Relaxed structures: TiRhPdSn

In TiRhPdSn at 15 GPa, every Rh atom was replaced by Co or Au. Each began in the structure of TiRhPdSn, and the atoms and the lattice relaxed at 15 GPa within its symmetry.

TiCoPdSn (F-43m), at 15 GPa, relaxed in PBEsol (VASP):
{"group": "F-43m", "cell": {"a": 6.054}, "sites": [["Co", "4c", 0.25, 0.25, 0.25], ["Pd", "4d", 0.25, 0.25, 0.75], ["Sn", "4b", 0, 0, 0.5], ["Ti", "4a", 0, 0, 0]]}

TiAuPdSn (F-43m), at 15 GPa, relaxed in PBEsol (VASP):
{"group": "F-43m", "cell": {"a": 6.319}, "sites": [["Au", "4c", 0.25, 0.25, 0.25], ["Pd", "4d", 0.25, 0.25, 0.75], ["Sn", "4b", 0, 0, 0.5], ["Ti", "4a", 0, 0, 0]]}
